Relaxed structures: HfSnO4

In HfSnO4, every Sn atom was replaced by Si, Ge, Zr or Pb. Each began in the structure of HfSnO4, and the atoms and the lattice relaxed within its symmetry.

HfPbO4 (Cmmm), relaxed in PBE (VASP):
{"group": "Cmmm", "cell": {"a": 7.036, "b": 7.059, "c": 3.306}, "sites": [["Hf", "2c", 0, 0.5, 0.5], ["O", "4g", 0.1843, 0.5, 0], ["O", "4j", 0, 0.2031, 0.5], ["Pb", "2a", 0, 0, 0]]}

HfGeO4 (Cmmm), held on the lattice of HfSnO4, relaxed in PBE (VASP):
{"group": "Cmmm", "cell": {"a": 6.847, "b": 6.897, "c": 3.223}, "sites": [["Ge", "2a", 0, 0, 0], ["Hf", "2c", 0, 0.5, 0.5], ["O", "4g", 0.2012, 0.5, 0], ["O", "4j", 0, 0.1835, 0.5]]}
